Relaxed structures: HfTi3C2N2

In HfTi3C2N2, every Hf atom was replaced by V or Ta. Each began in the structure of HfTi3C2N2, and the atoms and the lattice relaxed within its symmetry.

TaTi3C2N2 (P4/mmm), relaxed in PBEsol:
{"group": "P4/mmm", "cell": {"a": 4.302, "c": 4.282}, "sites": [["C", "2e", 0, 0.5, 0.5], ["N", "1a", 0, 0, 0], ["N", "1c", 0.5, 0.5, 0], ["Ta", "1d", 0.5, 0.5, 0.5], ["Ti", "1b", 0, 0, 0.5], ["Ti", "2f", 0, 0.5, 0]]}

TaTi3C2N2 (P4/mmm), held on the lattice of HfTi3C2N2, relaxed in r2SCAN:
{"group": "P4/mmm", "cell": {"a": 4.384, "c": 4.349}, "sites": [["C", "2e", 0, 0.5, 0.5], ["N", "1a", 0, 0, 0], ["N", "1c", 0.5, 0.5, 0], ["Ta", "1d", 0.5, 0.5, 0.5], ["Ti", "1b", 0, 0, 0.5], ["Ti", "2f", 0, 0.5, 0]]}

TaTi3C2N2 (P4/mmm), held on the lattice of HfTi3C2N2, relaxed in PBEsol:
{"group": "P4/mmm", "cell": {"a": 4.352, "c": 4.322}, "sites": [["C", "2e", 0, 0.5, 0.5], ["N", "1a", 0, 0, 0], ["N", "1c", 0.5, 0.5, 0], ["Ta", "1d", 0.5, 0.5, 0.5], ["Ti", "1b", 0, 0, 0.5], ["Ti", "2f", 0, 0.5, 0]]}
